Relaxed structures: Ta5Al2C3

Biaxial strain was applied to Ta5Al2C3 in the (0001) plane. Positive strain is tensile. Indices refer to the conventional cell of the ordered crystal (R-3m). The atoms and the rest of the lattice relaxed, so that the only stress is the imposed one.

Ta5Al2C3 (R-3m), -2% biaxial strain in the (0001) plane, relaxed in PBE (VASP):
{"group": "R-3m", "cell": {"a": 3.038, "c": 50.544}, "sites": [["Al", "6c", 0, 0, 0.4034], ["C", "3a", 0, 0, 0], ["C", "6c", 0, 0, 0.1403], ["Ta", "3b", 0, 0, 0.5], ["Ta", "6c", 0, 0, 0.2185], ["Ta", "6c", 0, 0, 0.3081]]}

Ta5Al2C3 (R-3m), -2% biaxial strain in the (0001) plane, relaxed in r2SCAN (VASP):
{"group": "R-3m", "cell": {"a": 3.024, "c": 50.409}, "sites": [["Al", "6c", 0, 0, 0.4034], ["C", "3a", 0, 0, 0], ["C", "6c", 0, 0, 0.1403], ["Ta", "3b", 0, 0, 0.5], ["Ta", "6c", 0, 0, 0.2186], ["Ta", "6c", 0, 0, 0.308]]}

Ta5Al2C3 (R-3m), -1% biaxial strain in the (0001) plane, relaxed in PBE (VASP):
{"group": "R-3m", "cell": {"a": 3.069, "c": 50.215}, "sites": [["Al", "6c", 0, 0, 0.4033], ["C", "3a", 0, 0, 0], ["C", "6c", 0, 0, 0.1403], ["Ta", "3b", 0, 0, 0.5], ["Ta", "6c", 0, 0, 0.2185], ["Ta", "6c", 0, 0, 0.3082]]}

Ta5Al2C3 (R-3m), -1% biaxial strain in the (0001) plane, relaxed in r2SCAN (VASP):
{"group": "R-3m", "cell": {"a": 3.055, "c": 50.082}, "sites": [["Al", "6c", 0, 0, 0.4033], ["C", "3a", 0, 0, 0], ["C", "6c", 0, 0, 0.1403], ["Ta", "3b", 0, 0, 0.5], ["Ta", "6c", 0, 0, 0.2186], ["Ta", "6c", 0, 0, 0.3081]]}

Ta5Al2C3 (R-3m), +1% biaxial strain in the (0001) plane, relaxed in PBE (VASP):
{"group": "R-3m", "cell": {"a": 3.131, "c": 49.49}, "sites": [["Al", "6c", 0, 0, 0.4033], ["C", "3a", 0, 0, 0], ["C", "6c", 0, 0, 0.1402], ["Ta", "3b", 0, 0, 0.5], ["Ta", "6c", 0, 0, 0.2185], ["Ta", "6c", 0, 0, 0.3084]]}

Ta5Al2C3 (R-3m), +1% biaxial strain in the (0001) plane, relaxed in r2SCAN (VASP):
{"group": "R-3m", "cell": {"a": 3.117, "c": 49.375}, "sites": [["Al", "6c", 0, 0, 0.4033], ["C", "3a", 0, 0, 0], ["C", "6c", 0, 0, 0.1402], ["Ta", "3b", 0, 0, 0.5], ["Ta", "6c", 0, 0, 0.2186], ["Ta", "6c", 0, 0, 0.3083]]}

Ta5Al2C3 (R-3m), +2% biaxial strain in the (0001) plane, relaxed in PBE (VASP):
{"group": "R-3m", "cell": {"a": 3.161, "c": 49.086}, "sites": [["Al", "6c", 0, 0, 0.4033], ["C", "3a", 0, 0, 0], ["C", "6c", 0, 0, 0.1401], ["Ta", "3b", 0, 0, 0.5], ["Ta", "6c", 0, 0, 0.2185], ["Ta", "6c", 0, 0, 0.3084]]}

Ta5Al2C3 (R-3m), +2% biaxial strain in the (0001) plane, relaxed in r2SCAN (VASP):
{"group": "R-3m", "cell": {"a": 3.148, "c": 48.982}, "sites": [["Al", "6c", 0, 0, 0.4033], ["C", "3a", 0, 0, 0], ["C", "6c", 0, 0, 0.1401], ["Ta", "3b", 0, 0, 0.5], ["Ta", "6c", 0, 0, 0.2186], ["Ta", "6c", 0, 0, 0.3084]]}

Ta5Al2C3 (R-3m), +2% biaxial strain in the (0001) plane, other dimensions held, relaxed in PBE (VASP):
{"group": "R-3m", "cell": {"a": 3.161, "c": 49.871}, "sites": [["Al", "6c", 0, 0, 0.4033], ["C", "3a", 0, 0, 0], ["C", "6c", 0, 0, 0.1403], ["Ta", "3b", 0, 0, 0.5], ["Ta", "6c", 0, 0, 0.2181], ["Ta", "6c", 0, 0, 0.3086]]}

Ta5Al2C3 (R-3m), +2% biaxial strain in the (0001) plane, other dimensions held, relaxed in r2SCAN (VASP):
{"group": "R-3m", "cell": {"a": 3.148, "c": 49.745}, "sites": [["Al", "6c", 0, 0, 0.4033], ["C", "3a", 0, 0, 0], ["C", "6c", 0, 0, 0.1403], ["Ta", "3b", 0, 0, 0.5], ["Ta", "6c", 0, 0, 0.2183], ["Ta", "6c", 0, 0, 0.3085]]}
